Relaxed structures: Na2S

Hydrostatic pressure was applied to Na2S. The atoms and the lattice relaxed at each pressure.

Na2S (P63/mmc), at 2 GPa, relaxed in PBE (Quantum ESPRESSO):
{"group": "P6_3/mmc", "cell": {"a": 4.608, "c": 6.34}, "sites": [["Na", "2a", 0, 0, 0], ["Na", "2d", "1/3", "2/3", 0.75], ["S", "2c", "1/3", "2/3", 0.25]]}

Na2S (P63/mmc), at 4 GPa, relaxed in PBE (Quantum ESPRESSO):
{"group": "P6_3/mmc", "cell": {"a": 4.561, "c": 6.149}, "sites": [["Na", "2a", 0, 0, 0], ["Na", "2d", "1/3", "2/3", 0.75], ["S", "2c", "1/3", "2/3", 0.25]]}

Na2S (P63/mmc), at 8 GPa, relaxed in PBE (Quantum ESPRESSO):
{"group": "P6_3/mmc", "cell": {"a": 4.481, "c": 5.895}, "sites": [["Na", "2a", 0, 0, 0], ["Na", "2d", "1/3", "2/3", 0.75], ["S", "2c", "1/3", "2/3", 0.25]]}
